Relaxed structures: Ba2Zn6Sn3

One point defect at a time was put into Ba2Zn6Sn3: Zn vacancy (7-fold site); Zn interstitial. The perfect cell has 33 atoms. Its lattice was held, and the atoms relaxed.

Ba2Zn6Sn3 (P31m), relaxed in PBEsol:
{"group": "P31m", "cell": {"a": 8.149, "c": 4.527}, "sites": [["Ba", "2b", "1/3", "2/3", 0.9999], ["Sn", "3c", 0, 0.6432, 0.499], ["Zn", "3c", 0, 0.2982, 0.5018], ["Zn", "3c", 0, 0.8234, 0.9992]]}

A neutral Zn vacancy (7-fold site) in Ba2Zn6Sn3 (P31m), 33-atom cell, relaxed in PBEsol:
32
Lattice="8.1492 0 4.5269 -4.0746 7.0575 4.5269 -4.0746 -7.0575 4.5269" pbc="T T T"
Sn -1.45 -2.503 2.266
Sn 2.997 0 2.28
Sn -1.45 2.503 2.266
Zn 1.402 0 4.443
Zn -0.777 -1.238 4.544
Zn -0.777 1.238 4.544
Ba 4.07 -2.341 4.555
Ba 4.07 2.341 4.555
Zn -2.431 0 6.534
Zn -2.867 -5.019 6.789
Sn 2.579 -4.691 6.789
Sn -1.453 -2.536 6.794
Zn 1.253 -2.199 6.82
Sn -5.251 0 6.789
Sn 2.831 0 6.766
Zn 1.253 2.199 6.82
Sn -1.453 2.536 6.794
Sn 2.579 4.691 6.789
Zn -2.867 5.019 6.789
Zn 5.662 0 7.02
Ba 4.049 -2.381 9.032
Zn -0.665 -1.274 9.022
Zn -0.665 1.274 9.022
Ba 4.049 2.381 9.032
Zn 3.419 -5.791 9.066
Ba -4.06 -2.35 9.054
Zn -6.677 0 9.115
Zn 1.444 0 9.065
Ba -4.06 2.35 9.054
Zn 3.419 5.791 9.066
Zn 1.203 -2.116 11.303
Zn 1.203 2.116 11.303

A neutral Zn vacancy (7-fold site) in Ba2Zn6Sn3 (P31m), 33-atom cell, relaxed in r2SCAN:
32
Lattice="8.236 0 4.6026 -4.118 7.1326 4.6026 -4.118 -7.1326 4.6026" pbc="T T T"
Sn -1.435 -2.493 2.295
Sn 2.903 0 2.318
Sn -1.435 2.493 2.295
Zn 1.37 0 4.542
Ba 4.132 -2.329 4.603
Zn -0.829 -1.232 4.622
Zn -0.829 1.232 4.622
Ba 4.132 2.329 4.603
Zn -2.504 0 6.601
Zn -2.887 -5.012 6.902
Sn 2.666 -4.715 6.895
Sn -1.433 -2.515 6.926
Zn 1.295 -2.239 6.939
Sn -5.363 0 6.895
Sn 2.83 0 6.879
Zn 1.295 2.239 6.939
Sn -1.433 2.515 6.926
Sn 2.666 4.715 6.895
Zn -2.887 5.012 6.902
Zn 5.701 0 7.191
Zn 3.442 -5.861 9.189
Ba -4.095 -2.361 9.23
Ba 4.098 -2.405 9.187
Zn -0.66 -1.284 9.204
Zn -6.785 0 9.247
Zn 1.448 0 9.198
Zn -0.66 1.284 9.204
Ba -4.095 2.361 9.23
Ba 4.098 2.405 9.187
Zn 3.442 5.861 9.189
Zn 1.253 -2.194 11.487
Zn 1.253 2.194 11.487

A neutral Zn interstitial in Ba2Zn6Sn3 (P31m), 33-atom cell, relaxed in PBEsol:
34
Lattice="8.1492 0 4.5269 -4.0746 7.0575 4.5269 -4.0746 -7.0575 4.5269" pbc="T T T"
Sn -1.523 -2.637 2.344
Sn 2.932 0.113 2.345
Sn -1.368 2.596 2.345
Zn -2.859 -4.952 3.636
Zn -0.712 -1.233 4.499
Ba 0.16 -4.635 4.631
Ba -4.094 -2.179 4.631
Ba 4.031 -2.225 4.557
Zn 1.441 -0.064 4.554
Zn -0.776 1.216 4.554
Ba -3.943 2.379 4.557
Zn -2.78 -4.815 6.33
Sn -1.413 -2.448 6.791
Zn 5.769 0.004 6.802
Sn 2.913 0.112 6.792
Sn -1.36 2.578 6.792
Zn -2.881 4.998 6.802
Sn 2.761 -4.516 6.895
Zn 1.27 -2.055 6.931
Sn -5.291 0.133 6.895
Zn -2.415 0.073 6.931
Sn 2.644 4.579 6.916
Zn 1.281 2.219 7.378
Zn 1.438 -0.152 9.037
Zn -0.85 1.169 9.037
Ba 0.003 -4.629 9.114
Ba -4.011 -2.312 9.114
Zn -0.74 -1.282 9.136
Zn 3.164 -5.923 9.218
Zn -6.711 -0.221 9.218
Zn 3.324 5.757 9.201
Zn 1.228 2.126 10.181
Zn 1.245 -2.068 11.355
Zn -2.413 0.044 11.355

A neutral Zn interstitial in Ba2Zn6Sn3 (P31m), 33-atom cell, relaxed in r2SCAN:
34
Lattice="8.236 0 4.6026 -4.118 7.1326 4.6026 -4.118 -7.1326 4.6026" pbc="T T T"
Sn -1.511 -2.618 2.376
Sn 2.925 0.117 2.398
Sn -1.361 2.592 2.398
Zn -2.896 -5.016 3.668
Ba 4.072 -2.252 4.637
Zn -0.719 -1.245 4.58
Zn 1.443 -0.091 4.629
Zn -0.8 1.204 4.629
Ba -3.986 2.4 4.637
Ba 0.164 -4.689 4.698
Ba -4.143 -2.202 4.698
Zn -2.798 -4.847 6.379
Sn -1.416 -2.452 6.901
Zn 5.803 0.009 6.881
Sn 2.9 0.114 6.897
Sn -1.351 2.568 6.897
Zn -2.894 5.03 6.881
Sn 2.788 -4.606 7.014
Sn -5.383 0.111 7.014
Sn 2.698 4.674 7.034
Zn 1.283 -2.089 7.072
Zn -2.451 0.067 7.072
Zn 1.313 2.274 7.532
Zn 1.447 -0.13 9.184
Zn -0.836 1.188 9.184
Ba -0.003 -4.678 9.275
Ba -4.049 -2.342 9.275
Zn -0.737 -1.276 9.276
Zn 3.225 -5.972 9.388
Zn -6.784 -0.193 9.388
Zn 3.376 5.847 9.356
Zn 1.237 2.142 10.374
Zn 1.275 -2.125 11.554
Zn -2.478 0.042 11.554
